Relaxed structures: HfTa2AlC4

In HfTa2AlC4, a fraction x of the Hf atoms was replaced by Zr. Every composition used one cell of 16 atoms with 2 of these sites, and the atoms and the lattice relaxed.

HfTa2AlC4 (P1), relaxed in r2SCAN (VASP):
16
Lattice="-5.226 -1.5784 -0.0207 0.9498 3.1536 -5.3916 0.9488 -3.1566 -5.3936" pbc="T T T"
C -2.357 -1.561 -8.8
C -0.007 -0.003 -7.413
Ta -1.389 -1.578 -6.719
Hf -1.428 1.574 -6.725
C -2.894 -0.034 -6.062
C -2.882 -3.125 -6.023
Al -4.27 -1.571 -5.416
Al 0.947 3.142 -5.406
C -0.451 -1.579 -4.734
C -0.462 1.578 -4.726
Ta -1.917 -3.159 -4.07
Ta -1.927 0.003 -4.077
C -3.317 -1.598 -3.429
Ta 0.473 -1.584 -2.716
Hf -4.735 0.002 -2.714
C -0.952 -0.001 -2.024

HfTa2AlC4 (P1), relaxed in PBEsol (VASP):
16
Lattice="-5.2024 -1.5713 -0.0233 0.9428 3.1388 -5.3644 0.9414 -3.1416 -5.3663" pbc="T T T"
C -2.348 -1.554 -8.755
C -0.012 -0.002 -7.378
Ta -1.396 -1.572 -6.691
Hf -1.43 1.567 -6.695
C -2.875 -3.109 -5.996
C -2.885 -0.034 -6.036
Al 0.942 0.007 -5.369
C -0.45 -1.571 -4.71
C -0.459 1.57 -4.703
Ta -1.915 0 -4.054
Ta -1.9 -3.143 -4.045
C -3.302 -1.591 -3.413
Ta 0.471 -1.576 -2.7
Hf -4.715 0.002 -2.702
C -0.951 -0.002 -2.017
Al -0.002 -0.01 -0.014

HfTa2AlC4 (P1), relaxed in N12 (VASP):
16
Lattice="-5.1577 -1.5588 -0.0245 0.9335 3.1133 -5.3154 0.9319 -3.1165 -5.3176" pbc="T T T"
C -2.331 -1.541 -8.683
Hf -3.743 -3.115 -7.996
C -0.012 -0.002 -7.304
Ta -1.394 -1.56 -6.635
Hf -1.427 1.554 -6.635
C -2.871 -0.035 -5.978
C -2.862 -3.085 -5.938
Al 0.929 0.006 -5.32
C -0.438 -1.558 -4.672
C -0.446 1.557 -4.665
Ta -1.875 -3.117 -4.007
Ta -1.892 -0.001 -4.016
C -3.276 -1.579 -3.391
Ta 0.467 -1.563 -2.674
C -0.942 -0.003 -1.993
Al -0.002 -0.009 -0.013

HfZrTa4Al2C8 (P1), relaxed in PBEsol (VASP):
16
Lattice="-5.217 -1.5738 -0.0273 0.9414 3.1439 -5.3705 0.9402 -3.1473 -5.3727" pbc="T T T"
C -2.351 -1.548 -8.77
C -0.026 0.006 -7.385
Ta -1.406 -1.575 -6.7
Hf -1.447 1.569 -6.705
C -2.881 -3.112 -5.995
C -2.9 -0.036 -6.045
Al 0.941 0.007 -5.376
C -0.453 -1.573 -4.717
C -0.47 1.57 -4.718
Ta -1.922 0 -4.061
Ta -1.901 -3.149 -4.049
C -3.306 -1.603 -3.424
Ta 0.471 -1.578 -2.704
Zr -4.73 0.002 -2.709
C -0.965 -0.01 -2.019
Al -0.002 -0.01 -0.015

HfZrTa4Al2C8 (P1), relaxed in N12 (VASP):
16
Lattice="-5.1734 -1.5615 -0.029 0.9317 3.1187 -5.3213 0.9303 -3.1226 -5.3238" pbc="T T T"
Ta -0.945 -0.004 -9.333
C -2.335 -1.536 -8.698
Zr -3.76 -3.121 -8.01
C -0.026 0.006 -7.31
Ta -1.405 -1.564 -6.643
Hf -1.445 1.556 -6.646
C -2.887 -0.037 -5.988
C -2.869 -3.088 -5.936
Al 0.927 0.006 -5.327
C -0.442 -1.56 -4.679
C -0.458 1.557 -4.681
Ta -1.899 -0.001 -4.023
C -3.28 -1.591 -3.403
Ta 0.467 -1.565 -2.678
C -0.956 -0.011 -1.995
Al -0.003 -0.009 -0.014

ZrTa2AlC4 (P1), relaxed in PBEsol (VASP):
16
Lattice="-5.2226 -1.5772 -0.0265 0.9434 3.1501 -5.3827 0.942 -3.1541 -5.3852" pbc="T T T"
C -2.35 -1.552 -8.789
C -0.019 -0.003 -7.409
Ta -1.404 -1.579 -6.714
Zr -1.446 1.571 -6.719
C -2.909 -0.046 -6.056
C -2.889 -3.108 -6.003
Al 0.94 0.005 -5.389
C -0.455 -1.577 -4.727
C -0.469 1.574 -4.716
Ta -1.903 -3.155 -4.057
Ta -1.923 -0.001 -4.069
C -3.314 -1.608 -3.444
Ta 0.473 -1.581 -2.712
Zr -4.731 0.003 -2.715
C -0.958 -0.003 -2.029
Al -0.002 -0.008 -0.013

ZrTa2AlC4 (P1), relaxed in N12 (VASP):
16
Lattice="-5.1794 -1.5653 -0.0282 0.9339 3.1254 -5.3344 0.9322 -3.1298 -5.3372" pbc="T T T"
Ta -0.945 -0.005 -9.354
C -2.334 -1.539 -8.718
C -0.019 -0.003 -7.336
Ta -1.404 -1.568 -6.658
Zr -1.444 1.559 -6.661
C -2.896 -0.048 -5.999
C -2.877 -3.083 -5.945
Al 0.925 0.005 -5.341
C -0.444 -1.565 -4.69
C -0.457 1.562 -4.679
Ta -1.901 -0.002 -4.032
C -3.288 -1.597 -3.423
Ta 0.469 -1.569 -2.687
Zr -4.692 0.002 -2.692
C -0.949 -0.004 -2.005
Al -0.002 -0.008 -0.012
